Computed properties of AuPdCo2Ge4 (Pm)

AuPdCo2Ge4 was modelled from PtPdNi2Ge4 (Pm; itself made from NiGe by substitution) by replacing Ni by Co, then replacing Pt by Au.

How was it computed?
PBE: plane-wave DFT (VASP), gave the structure
PET-OMat-S: machine-learned potential, relaxed for itself

Computing times, on virtual CPUs of a shared server
Method | k-points | One run
PBE (VASP) | 7×10×6 | 2.6 min on 6 CPUs
r2SCAN (VASP) | 7×10×6 | 3.1 min on 16 CPUs
PET-OMat-S | n/a | under 1 s on 1 CPU
One run is the wall time to compute the 8-atom cell from scratch, at fixed geometry with those k-points, plus any analysis of its bands, orbitals and charges, which differs between methods.

The density of states is a broadened average over interpolated bands, and can be 20% or more from the value at the Fermi level itself. The properties listed below are for a state with no moment on Co.

Where are the atoms?
The crystal is monoclinic (Pm). Its primitive cell in extended XYZ format, in Å:
8
Lattice="0.0219 0 -5.6185 0 3.5656 0 6.1608 0 -0.0307" pbc="T T T"
Co 1.925 1.783 -2.833
Co 4.946 0 -0.039
Ge 0.531 0 -3.709
Ge 5.584 1.783 -1.723
Ge 2.623 0 -1.174
Ge 3.677 1.783 -4.645
Pd 4.27 0 -2.922
Au 1.175 1.783 -5.551

What is known of its stability?
At 0 K, PET-OMat-S finds no imaginary vibration in a supercell of 64 atoms.

What does the calculation predict?
Method | Formation energy (eV/atom) | Volume per atom (Å³) | Bulk modulus (GPa) | Density of states at E_F (states/eV per atom)
PBE | −0.145 | 15.43 | n/a | 0.44
PET-OMat-S | −0.144 | 15.46 | 127 | n/a

It has no band gap in PBE, and the states at the Fermi level are mainly Co d.